Crystal record: V4ZnC2As (P-6m2)

V4ZnC2As was modelled from V4GaC2As (P-6m2) by replacing Ga by Zn.

Structure relaxed by r2SCAN in our DFT code. Relaxed separately: the hybrid HSE06 (our DFT code) and PBEsol (our DFT code).

Computing times, on virtual CPUs of a shared AMD EPYC server
Method | k-points | One run
r2SCAN (our DFT code) | 14×14×3 | 64 s on 1 CPU
PBEsol (our DFT code) | 14×14×3 | 27 s on 1 CPU
r2SCAN-L (VASP) | 14×14×3 | not given
r2SCAN+rVV10 (VASP) | 14×14×3 | not given
HSE06 (our DFT code) | 11×11×3 | 42 s on 4 CPUs
RPA@r2SCAN (VASP) | n/a | not given
PBEsol+DMFT (w2dynamics) | 20×20×4 | not given
One run is the wall time to compute the 8-atom cell from scratch, at fixed geometry with those k-points, plus any analysis of its bands, orbitals and charges, which differs between methods. The RPA's time for a cell covers about twenty starts of its program, on the primitive cell and several k-meshes, which count as one run. DMFT's k-points and times are for primitive cells, which can have fewer atoms, and one run covers its bands and all the iterations of its loop.

The formation energy's elemental references include diamond-cubic C. HSE06 tends to make a metal's bands too wide and its moments too large, so a GGA is often nearer to measurement. The density of states is a broadened average over interpolated bands, and can be 20% or more from the value at the Fermi level itself.

The crystal is hexagonal (P-6m2). Its primitive cell in POSCAR format:
V4ZnC2As
1.0
3.0117 0 0
-1.5058 2.6082 0
0 0 12.0547
C V Zn As
2 4 1 1
Direct
0.6667 0.3333 0.2586
0.6667 0.3333 0.7414
0 0 0.3509
0 0 0.6491
0.3333 0.6667 0.1752
0.3333 0.6667 0.8248
0 0 0
0.3333 0.6667 0.5

At 0 K, PBEsol finds no imaginary vibration at the zone centre. The RPA's numerical error is about 5 meV per atom in a crystal with a clear gap and 15 in one without, or at times three times that, so it doesn't resolve smaller differences. In RPA@r2SCAN (VASP), at the r2SCAN geometry, this crystal's formation energy from the elements is −0.474 eV/atom.

Formation energy (eV/atom): r2SCAN gives −0.537, HSE06 gives −0.565, PBEsol gives −0.518
Volume per atom (Å³): r2SCAN gives 11.84, HSE06 gives 11.66, PBEsol gives 11.60
Bulk modulus (GPa): r2SCAN gives 182, HSE06 gives 188, PBEsol gives 189
Density of states at E_F (states/eV per atom): r2SCAN gives 0.52, HSE06 gives 0.36, PBEsol gives 0.53
Shear modulus (GPa): r2SCAN gives 121, HSE06 gives 133, PBEsol gives 122
Debye temperature from elasticity (K): r2SCAN gives 626, HSE06 gives 654, PBEsol gives 628

It has no band gap in r2SCAN, and the states at the Fermi level are mainly V d. It has none in HSE06 either. Dynamical mean-field theory (PBEsol+DMFT in w2dynamics; U = 4.9 eV and J = 0.64 eV on V d; a static U of 2 eV on As p) describes the paramagnet at 600 K. Such results depend on U and J, and some true Mott insulators stay metals. The paramagnet is a Fermi liquid. It has a mass enhancement of 1.2 and no large unscreened d moment.